Relaxed structures: LiGdSe2

In LiGdSe2, one Gd atom in 7 was replaced by Zr, Ba or Er. All runs used one cell of 28 atoms, in which the atoms and the lattice relaxed.

LiGdSe2 (R-3m), spin-polarized, relaxed in PBEsol (VASP):
{"group": "R-3m", "cell": {"a": 4.056, "c": 19.108}, "sites": [["Gd", "3a", 0, 0, 0], ["Li", "3b", 0, 0, 0.5], ["Se", "6c", 0, 0, 0.2477]]}

Zr substituting for Gd in LiGdSe2 (R-3m), 1 in 7, spin-polarized, relaxed in PBEsol (VASP):
{"group": "R-3", "cell": {"a": 10.611, "c": 19.113}, "sites": [["Gd", "18f", 0.0492, 0.8092, 0.6661], ["Li", "3b", 0, 0, 0.5], ["Li", "18f", 0.0497, 0.8116, 0.1666], ["Se", "6c", 0, 0, 0.2475], ["Se", "18f", 0.046, 0.8199, 0.9157], ["Se", "18f", 0.0489, 0.8091, 0.4203], ["Zr", "3a", 0, 0, 0]]}
